Relaxed structures: Sr2CoNbO6

In Sr2CoNbO6, every Co atom was replaced by Ti, Mn or Fe. Each began in the structure of Sr2CoNbO6, and the atoms and the lattice relaxed within its symmetry.

Sr2CoNbO6 (Fm-3m), relaxed in r2SCAN (VASP):
{"group": "Fm-3m", "cell": {"a": 7.77}, "sites": [["Co", "4a", 0, 0, 0], ["Nb", "4b", 0, 0, 0.5], ["O", "24e", 0, 0, 0.246], ["Sr", "8c", 0.25, 0.25, 0.25]]}

Sr2TiNbO6 (Fm-3m), relaxed in r2SCAN (VASP):
{"group": "Fm-3m", "cell": {"a": 7.954}, "sites": [["Nb", "4b", 0, 0, 0.5], ["O", "24e", 0, 0, 0.2486], ["Sr", "8c", 0.25, 0.25, 0.25], ["Ti", "4a", 0, 0, 0]]}

Sr2MnNbO6 (Fm-3m), spin-polarized, unstable to distortion according to a learned potential, relaxed in r2SCAN (VASP):
{"group": "Fm-3m", "cell": {"a": 7.934}, "sites": [["Mn", "4a", 0, 0, 0], ["Nb", "4b", 0, 0, 0.5], ["O", "24e", 0, 0, 0.251], ["Sr", "8c", 0.25, 0.25, 0.25]]}

Sr2MnNbO6 (Fm-3m), spin-polarized, unstable to distortion according to a learned potential, relaxed in PBEsol (VASP) (doubtful):
{"group": "Fm-3m", "cell": {"a": 7.768}, "sites": [["Mn", "4a", 0, 0, 0], ["Nb", "4b", 0, 0, 0.5], ["O", "24e", 0, 0, 0.2452], ["Sr", "8c", 0.25, 0.25, 0.25]]}

Sr2FeNbO6 (Fm-3m), spin-polarized, relaxed in r2SCAN (VASP):
{"group": "Fm-3m", "cell": {"a": 7.955}, "sites": [["Fe", "4a", 0, 0, 0], ["Nb", "4b", 0, 0, 0.5], ["O", "24e", 0, 0, 0.2516], ["Sr", "8c", 0.25, 0.25, 0.25]]}

Sr2FeNbO6 (Fm-3m), spin-polarized, relaxed in PBEsol (VASP):
{"group": "Fm-3m", "cell": {"a": 7.886}, "sites": [["Fe", "4a", 0, 0, 0], ["Nb", "4b", 0, 0, 0.5], ["O", "24e", 0, 0, 0.2501], ["Sr", "8c", 0.25, 0.25, 0.25]]}
